K2CdZnP2 (P-6m2)

K2CdZnP2 was built from K2HgZnAs2 (P-6m2; itself made from KHgAs by substitution) by replacing Hg by Cd, then replacing As by P.

We optimised the atoms and lattice with plane-wave PBEsol in our DFT code, keeping the symmetry. We then ran the hybrid r2SCAN0 (VASP) on the result. For comparison we relaxed it with the machine-learned potential PET-MAD-S 1.6 and r2SCAN (our DFT code).

Computing times, on virtual CPUs of a shared Intel Xeon (Granite Rapids) server
Method | k-points | One run
PBEsol (our DFT code) | 7×7×3 | 36 s on 1 CPU
r2SCAN (our DFT code) | 7×7×3 | 39 s on 1 CPU
r2SCAN0 (VASP) | 4×4×2 | not given
PET-MAD-S 1.6 | n/a | under 1 s on 1 CPU
One run is the wall time to compute the 6-atom cell from scratch, at fixed geometry with those k-points, plus any analysis of its bands, orbitals and charges, which differs between methods.

The formation energy's elemental references include orthorhombic P.

The crystal is hexagonal (P-6m2). Its primitive cell in fractional coordinates:
a, b, c = 4.217, 4.217, 9.975 Å; α, β, γ = 90°, 90°, 120°
K 0 0 0.2529
K 0 0 0.7471
Zn 0.3333 0.6667 0.5
P 0.6667 0.3333 0.5
P 0.3333 0.6667 0
Cd 0.6667 0.3333 0

Property | PBEsol | r2SCAN0 | PET-MAD-S 1.6 | r2SCAN
Band gap (eV) | 0.22 | 1.98 | n/a | 0.58
Formation energy (eV/atom) | −0.367 | n/a | −0.523 | −0.499
Volume per atom (Å³) | 25.60 | n/a | 26.01 | 26.15
Bulk modulus (GPa) | 36 | n/a | 39 | 37
Harmonic-mean electron mass (m_e) | n/a | n/a | n/a | 0.110
Harmonic-mean hole mass (m_e) | n/a | n/a | n/a | 0.19
Shear modulus (GPa) | 24 | n/a | 26 | 25
Debye temperature from elasticity (K) | 295 | n/a | 308 | 302
Highest TO phonon at Γ (cm⁻¹) | 329 | n/a | 322 | 326

The PBEsol gap is so narrow that the bands may be crossed or inverted.

At 0 K, PBEsol finds no imaginary vibration at the zone centre.